Relaxed structures: Al24GeP15As4Sb4

A second Ge atom was put on P sites at different distances from the first, in Ge-doped Al6P4AsSb. All runs used one cell of 48 atoms, in which the atoms and the lattice relaxed.

Al24GeP15As4Sb4 (Cm), relaxed in r2SCAN:
{"group": "Cm", "cell": {"a": 13.874, "b": 15.804, "c": 11.947, "beta": 125.03}, "sites": [["Al", "2a", 0.3617, 0.5, 0.6413], ["Al", "2a", 0.3622, 0, 0.0039], ["Al", "2a", 0.3623, 0, 0.6424], ["Al", "2a", 0.3683, 0.5, 0.0078], ["Al", "2a", 0.3837, 0, 0.3434], ["Al", "2a", 0.3851, 0.5, 0.3435], ["Al", "4b", 0.1167, 0.125, 0.3289], ["Al", "4b", 0.1198, 0.3736, 0.3307], ["Al", "4b", 0.124, 0.126, 0.6659], ["Al", "4b", 0.1266, 0.3753, 0.668], ["Al", "4b", 0.1443, 0.1251, 0.0116], ["Al", "4b", 0.1453, 0.3756, 0.0137], ["Al", "4b", 0.3636, 0.2491, 0.6437], ["Al", "4b", 0.3681, 0.2497, 0.0081], ["Al", "4b", 0.3859, 0.2486, 0.3426], ["As", "4b", 0.2546, 0.1251, 0.2606], ["As", "4b", 0.2596, 0.3738, 0.2625], ["Ge", "2a", 0.4995, 0, 0.2495], ["P", "2a", 0.0039, 0, 0.5862], ["P", "2a", 0.0043, 0.5, 0.588], ["P", "2a", 0.4978, 0.5, 0.2505], ["P", "4b", 0.0035, 0.2512, 0.5853], ["P", "4b", 0.2412, 0.1248, 0.573], ["P", "4b", 0.244, 0.3736, 0.5757], ["P", "4b", 0.2484, 0.1263, 0.9117], ["P", "4b", 0.2516, 0.3751, 0.9163], ["P", "4b", 0.4985, 0.2509, 0.2506], ["Sb", "2a", 0.494, 0, 0.9111], ["Sb", "2a", 0.4949, 0.5, 0.9103], ["Sb", "4b", 0.4957, 0.2491, 0.9121]]}

Al24GeP15As4Sb4 (Cm), relaxed in PBEsol:
{"group": "Cm", "cell": {"a": 13.85, "b": 15.765, "c": 11.924, "beta": 125.0}, "sites": [["Al", "2a", 0.3612, 0.5, 0.6403], ["Al", "2a", 0.3612, 0, 0.0035], ["Al", "2a", 0.3622, 0, 0.6421], ["Al", "2a", 0.3682, 0.5, 0.0078], ["Al", "2a", 0.3845, 0, 0.3444], ["Al", "2a", 0.3856, 0.5, 0.344], ["Al", "4b", 0.1162, 0.1249, 0.3287], ["Al", "4b", 0.1198, 0.3734, 0.3306], ["Al", "4b", 0.1239, 0.1261, 0.6656], ["Al", "4b", 0.1268, 0.3754, 0.6683], ["Al", "4b", 0.1446, 0.125, 0.0118], ["Al", "4b", 0.1457, 0.3758, 0.0141], ["Al", "4b", 0.3635, 0.249, 0.6433], ["Al", "4b", 0.3679, 0.2497, 0.0082], ["Al", "4b", 0.3863, 0.2483, 0.3429], ["As", "4b", 0.2547, 0.1249, 0.2611], ["As", "4b", 0.26, 0.3736, 0.2634], ["Ge", "2a", 0.4994, 0, 0.249], ["P", "2a", 0.0043, 0, 0.5868], ["P", "2a", 0.0047, 0.5, 0.5887], ["P", "2a", 0.4976, 0.5, 0.2503], ["P", "4b", 0.0037, 0.2514, 0.5856], ["P", "4b", 0.2409, 0.1248, 0.5728], ["P", "4b", 0.2437, 0.3735, 0.5755], ["P", "4b", 0.2482, 0.1264, 0.9109], ["P", "4b", 0.2516, 0.3751, 0.9159], ["P", "4b", 0.4985, 0.2509, 0.2504], ["Sb", "2a", 0.4933, 0, 0.9109], ["Sb", "2a", 0.4944, 0.5, 0.9095], ["Sb", "4b", 0.4956, 0.249, 0.9119]]}

Al12GeP7As2Sb2 (P1), close pair, relaxed in r2SCAN:
48
Lattice="6.9546 8.0112 0.0521 6.9385 -7.9964 -0.1644 -6.8678 -0.1418 -9.6306" pbc="T T T"
Al -3.546 -2.197 -9.667
Al 3.418 -2.169 -9.701
Al 3.409 1.845 -9.656
Al 0.249 -4.139 -9.626
Al -6.729 -0.148 -9.562
Al 0.273 -0.114 -9.62
Al 0.213 3.923 -9.619
Al -3.506 1.714 -9.454
P 3.554 -2.127 -7.33
P 3.5 1.865 -7.282
As 0.071 -4.113 -7.191
As 0.216 -0.123 -7.189
As 6.988 -0.118 -7.221
As 0.123 3.953 -7.153
P 3.49 5.796 -7.246
Ge 3.557 -6.196 -7.033
Al -2.145 -0.371 -6.66
Al 4.704 -4.068 -6.518
Al 4.605 -0.12 -6.533
Al 4.618 3.836 -6.503
Al 1.196 -6.144 -6.376
Al 1.355 -2.148 -6.435
Al 1.299 1.942 -6.361
Al 1.298 5.918 -6.27
P 4.623 -3.924 -4.154
P 4.592 -0.009 -4.152
Ge -2.451 0.201 -4.2
P 1.241 -2.037 -4.075
P 8.134 -2.045 -4.059
P 4.581 3.973 -4.129
P 1.264 2.006 -3.985
P 8.045 1.998 -3.968
Al 5.863 -5.889 -3.59
Al 5.821 5.97 -3.641
Al 5.797 -1.975 -3.48
Al 5.732 1.994 -3.433
Al 2.327 -4.046 -3.307
Al 9.171 -0.003 -3.286
Al 2.333 -0.026 -3.242
Al 2.358 3.973 -3.125
Sb 5.772 -5.965 -0.969
Sb 5.732 6.084 -0.983
Sb 5.788 -1.973 -0.876
P 9.292 -0.017 -0.888
P 9.267 3.983 -0.857
P 9.313 -4.078 -0.844
P 2.321 -0.047 -0.825
Sb 5.746 2.023 -0.821

Al12GeP7As2Sb2 (P1), close pair, relaxed in PBEsol:
48
Lattice="6.9432 7.9988 0.0572 6.9218 -7.9793 -0.1823 -6.8447 -0.1583 -9.5853" pbc="T T T"
Al 3.429 -2.193 -9.677
Al 0.266 -4.145 -9.591
Al -3.539 -2.22 -9.636
Al 0.299 -0.116 -9.595
Al 3.411 1.821 -9.627
Al -6.713 -0.171 -9.522
Al -3.486 1.667 -9.344
P 3.566 -2.148 -7.313
P 3.502 1.839 -7.26
As 0.081 -4.121 -7.157
As 0.255 -0.133 -7.165
As 6.978 -0.133 -7.193
P 3.483 5.751 -7.218
As 0.138 3.941 -7.127
Ge 3.578 -6.232 -6.936
Al -2.101 -0.431 -6.671
Al 4.715 -4.076 -6.497
Al 4.598 -0.141 -6.509
Al 4.615 3.801 -6.478
Al 1.378 -2.163 -6.41
Al 1.194 -6.155 -6.344
Al 1.312 1.938 -6.33
Al 1.309 5.894 -6.221
Ge -2.48 0.253 -4.253
P 4.607 -3.901 -4.142
P 1.234 -2.026 -4.058
P 4.578 0.001 -4.135
P 4.565 3.985 -4.112
P 8.116 -2.05 -4.034
P 1.27 2.007 -3.96
P 8.012 1.997 -3.938
Al 5.791 6.006 -3.681
Al 5.854 -5.864 -3.604
Al 5.783 -1.958 -3.467
Al 5.703 2.005 -3.414
Al 2.314 -4.039 -3.309
Al 9.144 -0.002 -3.292
Al 2.328 -0.025 -3.225
Al 2.363 3.96 -3.085
Sb 5.759 -5.946 -0.988
Sb 5.716 6.088 -1.021
Sb 5.777 -1.96 -0.867
P 9.291 -0.024 -0.907
P 9.246 3.969 -0.865
P 9.311 -4.096 -0.831
P 2.318 -0.047 -0.815
Sb 5.718 2.027 -0.805
Al 7.059 4.079 -0.009

Al12GeP7As2Sb2 (P1), middle pair, relaxed in r2SCAN:
48
Lattice="6.9688 7.8731 0.0434 6.9689 -7.8732 0.0388 -7.0269 -0.0028 -9.871" pbc="T T T"
Al -3.694 -1.963 -9.76
Al -3.74 1.986 -9.775
Al 0.137 -3.959 -9.719
Al 3.271 -1.979 -9.718
Al -6.796 -0.018 -9.736
Al 0.145 0.033 -9.688
Al 3.286 1.947 -9.699
Al 0.181 3.931 -9.667
P 3.418 -1.955 -7.355
Ge 3.425 -5.889 -7.34
As -0.071 -3.946 -7.303
As -0.018 -0.006 -7.273
P 3.403 1.953 -7.331
P 3.411 5.89 -7.343
As 6.914 -0.007 -7.229
As -0.004 3.954 -7.245
Al -2.427 -0.016 -6.588
Al 4.515 3.929 -6.568
Al 4.55 -3.908 -6.527
Al 1.198 -1.993 -6.472
Al 4.522 -0.009 -6.55
Al 1.174 -5.898 -6.433
Al 1.195 1.96 -6.432
Al 1.214 5.924 -6.445
P -2.421 -0.015 -4.189
P 4.598 0.021 -4.162
P 4.528 3.922 -4.179
P 4.619 -3.937 -4.131
P 1.174 1.98 -4.059
Ge 1.177 -1.989 -4.042
P 8.131 -1.953 -4.03
P 8.135 1.952 -3.999
Al 5.793 -5.929 -3.517
Al 5.786 -1.956 -3.483
Al 5.795 1.987 -3.509
Al 5.749 5.888 -3.53
Al 2.317 0.007 -3.266
Al 2.275 3.95 -3.284
Al 2.338 -3.967 -3.244
Al 9.262 0.002 -3.222
Sb 5.762 -5.943 -0.872
Sb 5.742 2.007 -0.869
Sb 5.76 5.878 -0.863
P 9.294 -3.914 -0.824
Sb 5.768 -1.941 -0.843
P 2.358 0.005 -0.835
P 9.312 -0.001 -0.775
P 9.344 3.911 -0.747

Al12GeP7As2Sb2 (P1), middle pair, relaxed in PBEsol:
48
Lattice="6.9545 7.855 0.0484 6.9543 -7.8549 0.0433 -7.0192 -0.0032 -9.8586" pbc="T T T"
Al -3.751 1.984 -9.761
Al 0.13 -3.955 -9.707
Al -3.696 -1.959 -9.747
Al 3.258 -1.975 -9.699
Al -6.786 -0.021 -9.726
Al 0.137 0.04 -9.669
Al 3.271 1.939 -9.677
Al 0.174 3.921 -9.648
Ge 3.418 -5.874 -7.325
As -0.077 -3.939 -7.288
P 3.407 -1.95 -7.342
As -0.023 -0.009 -7.251
P 3.39 1.946 -7.315
P 3.399 5.877 -7.331
As 6.893 -0.003 -7.207
As -0.01 3.946 -7.223
Al -2.428 -0.023 -6.578
Al 4.497 3.919 -6.558
Al 4.535 -3.892 -6.508
Al 1.196 -1.994 -6.459
Al 4.505 -0.009 -6.535
Al 1.168 -5.883 -6.413
Al 1.19 1.954 -6.413
Al 1.21 5.914 -6.429
P -2.426 -0.017 -4.185
P 4.585 0.022 -4.152
P 4.51 3.913 -4.173
P 4.605 -3.927 -4.118
Ge 1.175 -1.988 -4.03
P 8.111 -1.946 -4.014
P 8.118 1.949 -3.979
P 1.172 1.974 -4.044
Al 5.779 -5.919 -3.518
Al 5.771 -1.95 -3.473
Al 5.781 1.986 -3.505
Al 5.731 5.872 -3.529
Al 2.314 0.009 -3.259
Al 2.265 3.943 -3.278
Al 2.336 -3.963 -3.231
Al 9.239 0.001 -3.205
Sb 5.748 -5.934 -0.877
Sb 5.723 2.006 -0.867
Sb 5.75 5.863 -0.867
P 9.28 -3.901 -0.825
Sb 5.758 -1.934 -0.837
P 2.359 0.005 -0.84
P 9.295 -0.002 -0.771
P 9.33 3.9 -0.742

Al12GeP7As2Sb2 (P1), far pair, relaxed in r2SCAN:
48
Lattice="6.9724 7.8715 0.031 6.974 -7.8729 0.0394 -7.023 0.0059 -9.8569" pbc="T T T"
Al -3.683 -1.946 -9.752
Al -3.742 1.964 -9.801
Al 0.163 -3.95 -9.666
Al 3.259 -1.982 -9.722
Al -6.814 -0.003 -9.695
Al 0.145 0.02 -9.671
Al 3.271 1.985 -9.732
Al 0.173 3.946 -9.66
P 3.409 -1.956 -7.362
Ge -3.524 1.974 -7.395
P 3.396 1.985 -7.37
P 3.425 5.894 -7.348
As -0.048 -3.939 -7.245
As 0.003 -0.015 -7.243
As 6.922 0.001 -7.213
As 0.003 3.966 -7.237
Al -2.411 -0.018 -6.58
Al 4.507 0.013 -6.578
Al 4.526 3.935 -6.566
Al 4.559 -3.899 -6.54
Al 1.195 -5.907 -6.425
Al 1.22 -1.984 -6.44
Al 1.202 1.973 -6.433
Al 1.228 5.934 -6.44
P -2.381 -0.019 -4.178
P 4.577 3.947 -4.175
P 4.604 -3.922 -4.14
P 1.141 -1.988 -4.066
Ge 4.573 0.002 -4.137
P 1.141 1.972 -4.059
P 8.191 -1.97 -4.027
P 8.187 1.991 -4
Al 5.774 -5.903 -3.505
Al 5.843 -1.979 -3.488
Al 5.834 2.002 -3.527
Al 5.782 5.891 -3.493
Al 2.338 -3.913 -3.264
Al 2.269 -0.015 -3.271
Al 2.312 3.929 -3.286
Al 9.296 0.004 -3.219
Sb 5.761 -5.917 -0.855
Sb 5.752 1.989 -0.876
P 9.295 -3.934 -0.832
Sb 5.78 -1.978 -0.848
P 2.308 -0.024 -0.847
P 9.309 0 -0.781
P 9.318 3.951 -0.795
Sb 5.752 5.884 -0.848

Al12GeP7As2Sb2 (P1), far pair, relaxed in PBEsol:
48
Lattice="6.9605 7.8477 0.0337 6.9626 -7.8495 0.0414 -7.0146 0.0057 -9.8455" pbc="T T T"
Al -3.745 1.956 -9.793
Al 3.246 -1.979 -9.709
Al -3.679 -1.94 -9.74
Al -6.801 -0.004 -9.675
Al 0.139 0.024 -9.658
Al 3.258 1.98 -9.719
Al 0.164 -3.944 -9.648
Al 0.172 3.929 -9.638
P 3.4 -1.951 -7.354
Ge -3.52 1.969 -7.39
P 3.385 1.98 -7.362
P 3.417 5.877 -7.339
As -0.053 -3.932 -7.225
As -0.002 -0.016 -7.227
As 6.899 0.003 -7.189
As -0.001 3.957 -7.215
Al -2.411 -0.021 -6.571
Al 4.487 0.014 -6.569
Al 4.51 3.921 -6.557
Al 4.547 -3.883 -6.528
Al 1.196 -5.891 -6.405
Al 1.219 -1.982 -6.428
Al 1.2 1.966 -6.419
Al 1.229 5.921 -6.427
P -2.381 -0.02 -4.174
P 4.566 3.934 -4.17
P 4.595 -3.906 -4.132
P 1.137 -1.983 -4.058
Ge 4.561 0.003 -4.129
P 8.184 -1.964 -4.015
P 1.137 1.965 -4.048
P 8.179 1.987 -3.984
Al 5.761 -5.885 -3.507
Al 5.842 -1.973 -3.489
Al 5.83 1.998 -3.53
Al 5.771 5.872 -3.488
Al 2.338 -3.897 -3.256
Al 2.259 -0.016 -3.266
Al 2.31 3.915 -3.283
Al 9.283 0.004 -3.207
Sb 5.75 -5.904 -0.858
P 2.306 -0.026 -0.855
Sb 5.736 1.988 -0.883
P 9.281 -3.924 -0.838
Sb 5.772 -1.977 -0.85
P 9.294 0 -0.78
P 9.304 3.942 -0.795
Sb 5.741 5.865 -0.845
